Relaxed structures: TlPbI3

Hydrostatic pressure was applied to TlPbI3. The atoms and the lattice relaxed at each pressure.

TlPbI3 (Pm-3m), unstable to distortion according to a learned potential, relaxed in PBE (Quantum ESPRESSO):
{"group": "Pm-3m", "cell": {"a": 6.337}, "sites": [["I", "3d", 0, 0, 0.5], ["Pb", "1a", 0, 0, 0], ["Tl", "1b", 0.5, 0.5, 0.5]]}

TlPbI3 (Pm-3m), unstable to distortion according to a learned potential, relaxed in rVV10 (VASP):
{"group": "Pm-3m", "cell": {"a": 6.288}, "sites": [["I", "3d", 0, 0, 0.5], ["Pb", "1a", 0, 0, 0], ["Tl", "1b", 0.5, 0.5, 0.5]]}

TlPbI3 (Pm-3m), unstable to distortion according to a learned potential, relaxed in MS2 (GPAW):
{"group": "Pm-3m", "cell": {"a": 6.235}, "sites": [["I", "3d", 0, 0, 0.5], ["Pb", "1a", 0, 0, 0], ["Tl", "1b", 0.5, 0.5, 0.5]]}

TlPbI3 (Pm-3m), at 2 GPa, relaxed in PBE (Quantum ESPRESSO):
{"group": "Pm-3m", "cell": {"a": 6.126}, "sites": [["I", "3d", 0, 0, 0.5], ["Pb", "1a", 0, 0, 0], ["Tl", "1b", 0.5, 0.5, 0.5]]}

TlPbI3 (Pm-3m), at 2 GPa, relaxed in rVV10 (VASP):
{"group": "Pm-3m", "cell": {"a": 6.107}, "sites": [["I", "3d", 0, 0, 0.5], ["Pb", "1a", 0, 0, 0], ["Tl", "1b", 0.5, 0.5, 0.5]]}

TlPbI3 (Pm-3m), at 2 GPa, relaxed in MS2 (GPAW):
{"group": "Pm-3m", "cell": {"a": 6.047}, "sites": [["I", "3d", 0, 0, 0.5], ["Pb", "1a", 0, 0, 0], ["Tl", "1b", 0.5, 0.5, 0.5]]}

TlPbI3 (Pm-3m), at 4 GPa, relaxed in PBE (Quantum ESPRESSO):
{"group": "Pm-3m", "cell": {"a": 5.982}, "sites": [["I", "3d", 0, 0, 0.5], ["Pb", "1a", 0, 0, 0], ["Tl", "1b", 0.5, 0.5, 0.5]]}

TlPbI3 (Pm-3m), at 4 GPa, relaxed in rVV10 (VASP):
{"group": "Pm-3m", "cell": {"a": 5.979}, "sites": [["I", "3d", 0, 0, 0.5], ["Pb", "1a", 0, 0, 0], ["Tl", "1b", 0.5, 0.5, 0.5]]}

TlPbI3 (Pm-3m), at 4 GPa, relaxed in MS2 (GPAW):
{"group": "Pm-3m", "cell": {"a": 5.915}, "sites": [["I", "3d", 0, 0, 0.5], ["Pb", "1a", 0, 0, 0], ["Tl", "1b", 0.5, 0.5, 0.5]]}

TlPbI3 (Pm-3m), at 6 GPa, relaxed in PBE (Quantum ESPRESSO):
{"group": "Pm-3m", "cell": {"a": 5.872}, "sites": [["I", "3d", 0, 0, 0.5], ["Pb", "1a", 0, 0, 0], ["Tl", "1b", 0.5, 0.5, 0.5]]}

TlPbI3 (Pm-3m), at 6 GPa, relaxed in rVV10 (VASP):
{"group": "Pm-3m", "cell": {"a": 5.88}, "sites": [["I", "3d", 0, 0, 0.5], ["Pb", "1a", 0, 0, 0], ["Tl", "1b", 0.5, 0.5, 0.5]]}

TlPbI3 (Pm-3m), at 6 GPa, relaxed in MS2 (GPAW):
{"group": "Pm-3m", "cell": {"a": 5.813}, "sites": [["I", "3d", 0, 0, 0.5], ["Pb", "1a", 0, 0, 0], ["Tl", "1b", 0.5, 0.5, 0.5]]}
